Relaxed structures: Zr2Ti3Ge4

Films of Zr2Ti3Ge4 were cut with (010) or (100) faces. Each has the bulk's composition, and bare surfaces. Indices refer to the conventional cell of the ordered crystal (P21/c). The in-plane lattice was held at the bulk's, and all atoms relaxed.

The (010) surface of Zr2Ti3Ge4 (P21/c), 10.3 Å film, relaxed in r2SCAN:
27
Lattice="6.7769 -0.0018 0 -2.356 6.5361 0 0 0 22.2486" pbc="T T F"
Ti 1.256 1.523 6.582
Ge 5.883 0.115 6.731
Zr -1.277 4.644 6.748
Ge 3.524 2.641 7.195
Ti 3.376 -0.001 7.681
Ge 1.014 3.754 7.846
Ge 0.897 0.064 8.641
Ti 3.302 4.894 8.787
Zr 5.655 2.041 8.899
Zr 2.28 2.049 9.893
Ti -0.105 4.881 9.917
Ge 4.298 0.022 10.214
Ge 4.353 3.807 10.843
Ti 0 0 11.124
Ge 0.068 2.728 11.405
Ge 0.123 6.513 12.034
Ti 4.526 1.654 12.332
Zr 2.141 4.485 12.356
Zr -1.234 4.494 13.35
Ti 1.119 1.641 13.462
Ge 3.524 6.471 13.608
Ge 3.407 2.78 14.403
Ti 3.401 -0.001 14.568
Ge 0.897 3.893 15.054
Zr 5.698 1.891 15.5
Ge -1.462 6.419 15.517
Ti 3.165 5.011 15.666

The (010) surface of Zr2Ti3Ge4 (P21/c), 10.3 Å film, relaxed in PBEsol:
27
Lattice="6.726 -0.0004 0 -2.337 6.4806 0 0 0 22.2486" pbc="T T F"
Ti 1.236 1.495 6.598
Ge 5.812 0.111 6.76
Zr -1.257 4.611 6.784
Ge 3.489 2.613 7.236
Ti 0.999 6.475 7.709
Ge 1.018 3.715 7.875
Ge 0.882 0.067 8.66
Ti 3.277 4.846 8.804
Zr 5.615 2.03 8.913
Zr 2.26 2.031 9.908
Ti -0.098 4.841 9.924
Ge 4.268 0.027 10.217
Ge 4.328 3.778 10.846
Ti 0 0 11.124
Ge 0.061 2.703 11.403
Ge 0.121 6.454 12.032
Ti 4.487 1.639 12.324
Zr 2.129 4.45 12.341
Zr -1.226 4.45 13.336
Ti 1.112 1.634 13.444
Ge 3.507 6.413 13.588
Ge 3.371 2.765 14.373
Ti 3.39 0.005 14.54
Ge 0.9 3.867 15.013
Zr 5.646 1.869 15.464
Ge -1.422 6.37 15.488
Ti 3.153 4.985 15.651

The (100) surface of Zr2Ti3Ge4 (P21/c), 13.0 Å film, relaxed in r2SCAN:
36
Lattice="6.9325 0 0 0 6.7769 0 0 0 24.9044" pbc="T T F"
Ge 3.59 1.149 6.471
Ge 6.809 4.538 6.471
Zr 1.167 2.258 7.259
Zr 2.3 5.647 7.259
Ti 4.719 3.275 7.454
Ti 5.68 6.664 7.454
Ge 0.881 0.157 9.133
Ge 2.585 3.545 9.133
Ti 3.465 1.036 9.238
Ge 5.988 1.953 9.194
Ti 0.001 4.425 9.238
Ge 4.411 5.342 9.194
Ti 1.185 2.205 10.8
Ti 2.281 5.594 10.8
Zr 4.674 3.299 11.206
Zr 5.725 6.688 11.206
Ge 3.186 1.089 11.927
Ge 0.28 4.477 11.927
Ge 6.652 2.014 12.977
Ge 3.747 5.402 12.977
Zr 2.258 3.192 13.699
Zr 1.208 6.58 13.699
Ti 4.651 0.897 14.104
Ti 5.747 4.286 14.104
Ge 2.522 1.149 15.711
Ti 6.931 2.066 15.667
Ge 0.945 4.538 15.711
Ti 3.468 5.455 15.667
Ge 4.347 2.946 15.771
Ge 6.052 6.334 15.771
Ti 2.213 3.216 17.451
Ti 1.253 6.604 17.451
Zr 4.633 0.844 17.646
Zr 5.766 4.233 17.646
Ge 0.123 1.953 18.434
Ge 3.343 5.342 18.434

The (100) surface of Zr2Ti3Ge4 (P21/c), 13.0 Å film, relaxed in PBEsol:
36
Lattice="6.8757 0 0 0 6.726 0 0 0 24.9044" pbc="T T F"
Ge 3.557 1.146 6.522
Ge 6.757 4.509 6.522
Zr 1.144 2.23 7.302
Zr 2.294 5.593 7.302
Ti 4.68 3.259 7.493
Ti 5.633 6.622 7.493
Ge 0.874 0.147 9.158
Ge 5.932 1.937 9.227
Ge 2.564 3.51 9.158
Ge 4.382 5.3 9.227
Ti 3.433 1.024 9.259
Ti 0.005 4.387 9.259
Ti 1.176 2.184 10.813
Ti 2.262 5.547 10.813
Zr 4.63 3.273 11.218
Zr 5.683 6.636 11.218
Ge 3.161 1.075 11.93
Ge 0.276 4.438 11.93
Ge 6.599 2.004 12.974
Ge 3.714 5.367 12.974
Zr 2.245 3.169 13.687
Zr 1.193 6.532 13.687
Ti 4.614 0.895 14.091
Ti 5.7 4.258 14.091
Ti 6.871 2.055 15.646
Ti 3.443 5.418 15.646
Ge 2.494 1.142 15.677
Ge 4.311 2.932 15.746
Ge 0.944 4.505 15.677
Ge 6.002 6.295 15.746
Ti 2.195 3.183 17.411
Ti 1.242 6.546 17.411
Zr 4.582 0.849 17.602
Zr 5.732 4.212 17.602
Ge 0.119 1.933 18.383
Ge 3.319 5.296 18.383
